Relaxed structures: ScBrI2

Hydrostatic pressure was applied to ScBrI2. The atoms and the lattice relaxed at each pressure.

ScBrI2 (C2/m), relaxed in LDA (GPAW):
{"group": "C2/m", "cell": {"a": 12.639, "b": 5.638, "c": 7.755, "beta": 110.12}, "sites": [["Br", "4i", 0.1526, 0.5, 0.5873], ["I", "4i", 0.007, 0, 0.256], ["I", "4i", 0.1689, 0.5, 0.0922], ["Sc", "4i", 0.0014, 0.5, 0.2583]]}

ScBrI2 (C2/m), at 1.5 GPa, relaxed in HSE06+D3 (VASP):
{"group": "C2/m", "cell": {"a": 12.648, "b": 5.686, "c": 7.855, "beta": 109.9}, "sites": [["Br", "4i", 0.1536, 0.5, 0.5853], ["I", "4i", 0.0088, 0, 0.2566], ["I", "4i", 0.1689, 0.5, 0.0908], ["Sc", "4i", 0.0008, 0.5, 0.2583]]}

ScBrI2 (C2/m), at 1.5 GPa, relaxed in rVV10 (our DFT code):
{"group": "C2/m", "cell": {"a": 12.51, "b": 5.738, "c": 7.867, "beta": 110.64}, "sites": [["Br", "4i", 0.1589, 0.5, 0.5901], ["I", "4i", 0.0112, 0, 0.2585], ["I", "4i", 0.1746, 0.5, 0.0956], ["Sc", "4i", 0.0009, 0.5, 0.2579]]}

ScBrI2 (C2/m), at 1.5 GPa, relaxed in r2SCAN+D3(BJ) (our DFT code):
{"group": "C2/m", "cell": {"a": 12.536, "b": 5.69, "c": 7.833, "beta": 110.19}, "sites": [["Br", "4i", 0.1559, 0.5, 0.5869], ["I", "4i", 0.0093, 0, 0.2575], ["I", "4i", 0.1715, 0.5, 0.093], ["Sc", "4i", 0.0007, 0.5, 0.258]]}

ScBrI2 (C2/m), at 1.5 GPa, relaxed in LDA (GPAW):
{"group": "C2/m", "cell": {"a": 12.209, "b": 5.589, "c": 7.637, "beta": 110.62}, "sites": [["Br", "4i", 0.1592, 0.5, 0.5915], ["I", "4i", 0.0103, 0, 0.2577], ["I", "4i", 0.1753, 0.5, 0.0958], ["Sc", "4i", 0.0015, 0.5, 0.2582]]}

ScBrI2 (C2/m), at 3 GPa, relaxed in HSE06+D3 (VASP):
{"group": "C2/m", "cell": {"a": 12.295, "b": 5.636, "c": 7.741, "beta": 110.19}, "sites": [["Br", "4i", 0.1588, 0.5, 0.5878], ["I", "4i", 0.0104, 0, 0.2572], ["I", "4i", 0.1741, 0.5, 0.0938], ["Sc", "4i", 0.0007, 0.5, 0.258]]}

ScBrI2 (C2/m), at 3 GPa, relaxed in rVV10 (our DFT code):
{"group": "C2/m", "cell": {"a": 12.266, "b": 5.688, "c": 7.755, "beta": 110.8}, "sites": [["Br", "4i", 0.1626, 0.5, 0.5917], ["I", "4i", 0.0121, 0, 0.2589], ["I", "4i", 0.1782, 0.5, 0.0981], ["Sc", "4i", 0.0005, 0.5, 0.2574]]}

ScBrI2 (C2/m), at 3 GPa, relaxed in r2SCAN+D3(BJ) (our DFT code):
{"group": "C2/m", "cell": {"a": 12.256, "b": 5.641, "c": 7.726, "beta": 110.43}, "sites": [["Br", "4i", 0.1601, 0.5, 0.5889], ["I", "4i", 0.0107, 0, 0.2581], ["I", "4i", 0.1755, 0.5, 0.0957], ["Sc", "4i", 0.0004, 0.5, 0.2577]]}

ScBrI2 (C2/m), at 3 GPa, relaxed in LDA (GPAW):
{"group": "C2/m", "cell": {"a": 11.97, "b": 5.546, "c": 7.535, "beta": 110.85}, "sites": [["Br", "4i", 0.163, 0.5, 0.5934], ["I", "4i", 0.0116, 0, 0.2583], ["I", "4i", 0.1791, 0.5, 0.0986], ["Sc", "4i", 0.0012, 0.5, 0.2578]]}

ScBrI2 (C2/m), at 6 GPa, relaxed in HSE06+D3 (VASP):
{"group": "C2/m", "cell": {"a": 11.893, "b": 5.553, "c": 7.552, "beta": 110.39}, "sites": [["Br", "4i", 0.165, 0.5, 0.5902], ["I", "4i", 0.0118, 0, 0.2576], ["I", "4i", 0.1803, 0.5, 0.0981], ["Sc", "4i", 0.0001, 0.5, 0.7429]]}

ScBrI2 (C2/m), at 6 GPa, relaxed in rVV10 (our DFT code):
{"group": "C2/m", "cell": {"a": 11.95, "b": 5.604, "c": 7.569, "beta": 110.92}, "sites": [["Br", "4i", 0.1674, 0.5, 0.5936], ["I", "4i", 0.0131, 0, 0.2592], ["I", "4i", 0.1831, 0.5, 0.1019], ["Sc", "4i", 0.0002, 0.5, 0.7435]]}

ScBrI2 (C2/m), at 6 GPa, relaxed in r2SCAN+D3(BJ) (our DFT code):
{"group": "C2/m", "cell": {"a": 11.909, "b": 5.56, "c": 7.546, "beta": 110.6}, "sites": [["Br", "4i", 0.1654, 0.5, 0.5912], ["I", "4i", 0.012, 0, 0.2585], ["I", "4i", 0.1808, 0.5, 0.0994], ["Sc", "4i", 0.0001, 0.5, 0.7431]]}

ScBrI2 (C2/m), at 6 GPa, relaxed in LDA (GPAW):
{"group": "C2/m", "cell": {"a": 11.68, "b": 5.475, "c": 7.364, "beta": 111.09}, "sites": [["Br", "4i", 0.1679, 0.5, 0.5961], ["I", "4i", 0.0131, 0, 0.259], ["I", "4i", 0.1841, 0.5, 0.1028], ["Sc", "4i", 0.0007, 0.5, 0.257]]}
